Relaxed structures: Rb4IrO4

In Rb4IrO4, every Ir atom was replaced by Nb, Ru or Rh. Each began in the structure of Rb4IrO4, and the atoms and the lattice relaxed within its symmetry.

Rb4IrO4 (C2/m), spin-polarized, relaxed in LDA (SIESTA):
{"group": "C2/m", "cell": {"a": 9.389, "b": 6.351, "c": 6.157, "beta": 105.67}, "sites": [["Ir", "2a", 0, 0, 0], ["O", "8j", 0.1087, 0.2115, 0.1952], ["Rb", "4i", 0.1215, 0.5, 0.8514], ["Rb", "4i", 0.1879, 0, 0.5931]]}

Rb4NbO4 (C2/m), unstable to distortion according to a learned potential, relaxed in PBEsol (our DFT code):
{"group": "C2/m", "cell": {"a": 9.991, "b": 6.563, "c": 6.635, "beta": 109.01}, "sites": [["Nb", "2a", 0, 0, 0], ["O", "8j", 0.1082, 0.2091, 0.1908], ["Rb", "4i", 0.1141, 0.5, 0.8659], ["Rb", "4i", 0.199, 0, 0.572]]}

Rb4NbO4 (C2/m), unstable to distortion according to a learned potential, relaxed in r2SCAN+rVV10 (our DFT code):
{"group": "C2/m", "cell": {"a": 9.849, "b": 6.582, "c": 6.487, "beta": 107.15}, "sites": [["Nb", "2a", 0, 0, 0], ["O", "8j", 0.1072, 0.2087, 0.1919], ["Rb", "4i", 0.1144, 0.5, 0.8535], ["Rb", "4i", 0.1978, 0, 0.5797]]}

Rb4NbO4 (C2/m), unstable to distortion according to a learned potential, relaxed in HSE06 (our DFT code):
{"group": "C2/m", "cell": {"a": 10.25, "b": 6.623, "c": 6.798, "beta": 110.48}, "sites": [["Nb", "2a", 0, 0, 0], ["O", "8j", 0.1081, 0.2064, 0.1873], ["Rb", "4i", 0.1127, 0.5, 0.8689], ["Rb", "4i", 0.2029, 0, 0.5679]]}

Rb4RuO4 (C2/m), spin-polarized, relaxed in r2SCAN+rVV10 (our DFT code):
{"group": "C2/m", "cell": {"a": 9.563, "b": 6.435, "c": 6.25, "beta": 105.61}, "sites": [["O", "8j", 0.1021, 0.2076, 0.1952], ["Rb", "4i", 0.1229, 0.5, 0.852], ["Rb", "4i", 0.1885, 0, 0.5908], ["Ru", "2a", 0, 0, 0]]}

Rb4RhO4 (C2/m), spin-polarized, relaxed in r2SCAN (our DFT code):
{"group": "C2/m", "cell": {"a": 9.604, "b": 6.513, "c": 6.327, "beta": 105.89}, "sites": [["O", "8j", 0.1051, 0.2073, 0.1935], ["Rb", "4i", 0.1216, 0.5, 0.854], ["Rb", "4i", 0.189, 0, 0.5912], ["Rh", "2a", 0, 0, 0]]}

Rb4RhO4 (C2/m), spin-polarized, relaxed in r2SCAN+rVV10 (our DFT code):
{"group": "C2/m", "cell": {"a": 9.502, "b": 6.468, "c": 6.215, "beta": 105.07}, "sites": [["O", "8j", 0.1047, 0.2085, 0.1954], ["Rb", "4i", 0.1214, 0.5, 0.8478], ["Rb", "4i", 0.1878, 0, 0.5955], ["Rh", "2a", 0, 0, 0]]}

Rb4RhO4 (C2/m), spin-polarized, relaxed in LDA (SIESTA):
{"group": "C2/m", "cell": {"a": 9.306, "b": 6.345, "c": 6.108, "beta": 104.91}, "sites": [["O", "8j", 0.1067, 0.2114, 0.197], ["Rb", "4i", 0.1226, 0.5, 0.8515], ["Rb", "4i", 0.1863, 0, 0.5945], ["Rh", "2a", 0, 0, 0]]}
